Computed properties of Li2CuAgO4 (Pmm2)

Li2CuAgO4 was modelled from AgO (C2/c) by replacing 75% of the Ag by Cu in an ordered pattern, then rearranging the Cu and Ag atoms into a pattern of space group Cmmm, then replacing 66.7% of the Cu by Li in an ordered pattern.

Method
The geometry is from r2SCAN (our DFT code, 500 eV cutoff) under symmetry constraints. Single-point runs followed with the hybrid HSE06 (our DFT code). Values from the machine-learned potential SevenNet-l3i5 follow a separate relaxation.

Computing times, on virtual CPUs of a shared AMD EPYC server
Method | k-points | One run
r2SCAN (our DFT code) | 13×8×7 | 1.7 min on 1 CPU
r2SCAN (VASP) | 13×8×7 | not given
rSCAN (VASP) | 13×8×7 | not given
OFR2 (VASP) | 13×8×7 | not given
HSE06 (our DFT code) | 11×7×6 | 3.1 min on 4 CPUs
HISS (our DFT code) | 11×7×6 | 3 min on 4 CPUs
SevenNet-l3i5 | n/a | under 1 s on 1 CPU
One run is the wall time to compute the 8-atom cell from scratch, at fixed geometry with those k-points, plus any analysis of its bands, orbitals and charges, which differs between methods.

A machine-learned potential finds that this structure, once disturbed, distorts and gains at least 36 meV per atom. HSE06 tends to make a metal's bands too wide and its moments too large, so a GGA is often nearer to measurement. The density of states is a broadened average over interpolated bands, and can be 20% or more from the value at the Fermi level itself.

Structure
data_Li2CuAgO4
_symmetry_space_group_name_H-M 'Pmm2'
_symmetry_Int_Tables_number 25
_cell_length_a 3.055
_cell_length_b 5.134
_cell_length_c 5.746
_cell_angle_alpha 90
_cell_angle_beta 90
_cell_angle_gamma 90
loop_
_atom_site_label
_atom_site_fract_x
_atom_site_fract_y
_atom_site_fract_z
O1 0 0.2361 0.9865
O2 0 0.2451 0.5184
Li1 0 0 0.2711
Cu1 0 0 0.7355
Li2 0.5 0.5 0.5059
Ag1 0.5 0.5 0.9778

Properties
Formation energy (eV/atom): r2SCAN gives −0.895, SevenNet-l3i5 gives −0.806
Volume per atom (Å³): r2SCAN gives 11.26, SevenNet-l3i5 gives 11.81
Density of states within 0.4 eV of E_F (states/eV per atom): r2SCAN gives 0.38, HSE06 gives 0.23

It has no band gap in r2SCAN, and the states at the Fermi level are mainly O p. It has none in HSE06 either.

Stability
At 0 K, PBEsol in our DFT code finds it unstable, with imaginary vibration at the zone centre (down to 49i cm⁻¹).